Relaxed structures: Sr2FePbO6

One point defect at a time was put into Sr2FePbO6: Fe-on-Pb antisite; H interstitial. The perfect cell has 40 atoms. Its lattice was held, and the atoms relaxed.

Sr2FePbO6 (P21/c), spin-polarized, not the ground state, relaxed in r2SCAN:
{"group": "P2_1/c", "cell": {"a": 5.682, "b": 5.777, "c": 9.788, "beta": 125.29}, "sites": [["Fe", "2d", 0.5, 0, 0.5], ["O", "4e", 0.2051, 0.6968, 0.9671], ["O", "4e", 0.2512, 0.2172, 0.963], ["O", "4e", 0.3364, 0.5086, 0.771], ["Pb", "2a", 0, 0, 0], ["Sr", "4e", 0.243, 0.5358, 0.2498]]}

Sr2FePbO6 (P21/c), spin-polarized, not the ground state, relaxed in PBEsol:
{"group": "P2_1/c", "cell": {"a": 5.662, "b": 5.688, "c": 9.764, "beta": 124.92}, "sites": [["Fe", "2d", 0.5, 0, 0.5], ["O", "4e", 0.1989, 0.0173, 0.2712], ["O", "4e", 0.2732, 0.6954, 0.0371], ["O", "4e", 0.3482, 0.2335, 0.0403], ["Pb", "2a", 0, 0, 0], ["Sr", "4e", 0.2593, 0.0361, 0.7513]]}

A neutral Fe-on-Pb antisite in Sr2FePbO6 (P21/c), 40-atom cell, spin-polarized, not the ground state, relaxed in r2SCAN:
{"group": "P-1", "cell": {"a": 8.103, "b": 8.103, "c": 9.788, "alpha": 113.9, "beta": 113.9, "gamma": 90.95}, "sites": [["Fe", "1b", 0, 0, 0.5], ["Fe", "1f", 0.5, 0, 0.5], ["Fe", "1h", 0.5, 0.5, 0.5], ["Fe", "2i", 0.2528, 0.7508, 0.9997], ["O", "2i", 0.0055, 0.7737, 0.9809], ["O", "2i", 0.0126, 0.2469, 0.5394], ["O", "2i", 0.0959, 0.0746, 0.7284], ["O", "2i", 0.1735, 0.65, 0.7561], ["O", "2i", 0.207, 0.5087, 0.9868], ["O", "2i", 0.2512, 0.4696, 0.4583], ["O", "2i", 0.2733, 0.0151, 0.5159], ["O", "2i", 0.2952, 0.9987, 0.0282], ["O", "2i", 0.3627, 0.8682, 0.2614], ["O", "2i", 0.4224, 0.3982, 0.2712], ["O", "2i", 0.4948, 0.2642, 0.964], ["O", "2i", 0.4968, 0.7701, 0.5114], ["Pb", "1g", 0, 0.5, 0.5], ["Pb", "2i", 0.2502, 0.2493, 0.999], ["Sr", "2i", 0.1437, 0.6367, 0.2578], ["Sr", "2i", 0.1537, 0.1122, 0.2572], ["Sr", "2i", 0.3744, 0.3638, 0.7339], ["Sr", "2i", 0.3752, 0.8894, 0.7391]]}

A neutral Fe-on-Pb antisite in Sr2FePbO6 (P21/c), 40-atom cell, spin-polarized, not the ground state, relaxed in PBEsol:
{"group": "P-1", "cell": {"a": 8.026, "b": 8.026, "c": 9.764, "alpha": 113.82, "beta": 113.82, "gamma": 90.26}, "sites": [["Fe", "1b", 0, 0, 0.5], ["Fe", "1f", 0.5, 0, 0.5], ["Fe", "1h", 0.5, 0.5, 0.5], ["Fe", "2i", 0.245, 0.7421, 0.9944], ["O", "2i", 0.011, 0.7959, 0.5434], ["O", "2i", 0.0406, 0.7339, 0.0378], ["O", "2i", 0.1125, 0.584, 0.7707], ["O", "2i", 0.1269, 0.151, 0.7286], ["O", "2i", 0.1981, 0.9654, 0.9788], ["O", "2i", 0.2592, 0.985, 0.4885], ["O", "2i", 0.3028, 0.5412, 0.5565], ["O", "2i", 0.3111, 0.5437, 0.0456], ["O", "2i", 0.3296, 0.3694, 0.2747], ["O", "2i", 0.3987, 0.9024, 0.2677], ["O", "2i", 0.4698, 0.7865, 0.9857], ["O", "2i", 0.4983, 0.2631, 0.5169], ["Pb", "1g", 0, 0.5, 0.5], ["Pb", "2i", 0.2524, 0.2543, 0.005], ["Sr", "2i", 0.1432, 0.0963, 0.2537], ["Sr", "2i", 0.1565, 0.6396, 0.2661], ["Sr", "2i", 0.3666, 0.3567, 0.7307], ["Sr", "2i", 0.3753, 0.8907, 0.7435]]}

A neutral H interstitial in Sr2FePbO6 (P21/c), 40-atom cell, spin-polarized, not the ground state, relaxed in r2SCAN:
41
Lattice="5.6819 5.7773 -0.0346 -5.6819 5.7773 0.0346 -5.6599 0 8.024" pbc="T T T"
O 1.302 1.692 0.249
Fe -2.871 2.95 0.186
O -4 4.421 0.314
O 1.645 4.447 0.273
O 1.35 7.56 0.3
O -2.44 8.552 1.773
O -2.355 2.723 1.962
Sr 0.066 3.1 1.988
Sr -2.899 5.951 2.003
Sr 2.779 5.955 1.985
Sr 0.027 8.873 1.995
O -6.096 5.678 2.078
O -0.395 5.71 2.091
O -4.142 4.549 3.739
O 1.547 4.572 3.696
O -4.513 7.323 3.675
O 1.156 7.34 3.702
Pb -2.842 8.664 3.871
Pb -2.83 2.849 4.015
Fe -5.682 5.769 4.005
Fe -0.019 5.781 3.99
O -6.861 4.185 4.275
O -1.171 4.201 4.301
O -7.211 6.936 4.342
O -1.573 6.975 4.28
O -5.284 5.804 5.927
O 0.399 5.855 5.88
Sr -5.682 2.731 5.989
Sr -2.808 5.454 5.95
Sr -8.475 5.565 6.016
Sr -5.743 8.439 6
O -3.228 8.666 6.025
O -3.213 2.919 6.159
H -2.605 7.944 6.273
O -1.76 7.169 7.54
O -7.324 7.083 7.681
O -7.002 9.843 7.7
O -7.067 4.036 7.781
Fe -2.83 2.859 7.967
Pb -5.663 5.783 8.021
Pb -0.046 5.807 7.951

A neutral H interstitial in Sr2FePbO6 (P21/c), 40-atom cell, spin-polarized, not the ground state, relaxed in PBEsol (doubtful):
41
Lattice="5.6621 5.6878 0.0007 -5.6621 5.6878 -0.0007 -5.5905 0 8.0056" pbc="T T T"
Fe -2.855 2.897 0.146
O 1.324 1.724 0.293
O 1.747 4.348 0.284
O -3.919 4.359 0.334
O 1.343 7.453 0.347
O -2.335 2.687 1.845
O -2.381 8.406 1.763
Sr 0.086 3.072 2.003
Sr -2.89 5.9 1.973
Sr 2.768 5.873 1.973
Sr 0.042 8.763 1.994
O -6.092 5.581 2.15
O -0.436 5.581 2.177
O 1.078 7.209 3.65
O -4.143 4.559 3.68
O 1.525 4.574 3.68
O -4.559 7.204 3.659
Pb -2.8 8.542 3.876
Pb -2.813 2.805 3.987
Fe -5.64 5.677 3.975
Fe 0.002 5.691 3.999
O -6.733 4.149 4.308
O -1.062 4.155 4.318
O -7.128 6.776 4.304
O -1.502 6.807 4.342
O -5.207 5.747 5.82
O 0.479 5.777 5.803
Sr -5.622 2.661 5.962
Sr -2.759 5.333 5.961
Sr -8.388 5.467 5.991
Sr -5.698 8.277 5.951
O -3.197 2.875 6.147
O -3.186 8.554 6.127
H -2.542 7.797 6.307
O -1.764 7.057 7.533
O -7.352 6.992 7.638
O -6.968 3.945 7.707
O -6.94 9.614 7.65
Fe -2.77 2.816 7.968
Pb -5.598 5.692 8.005
Pb 0.007 5.712 7.966
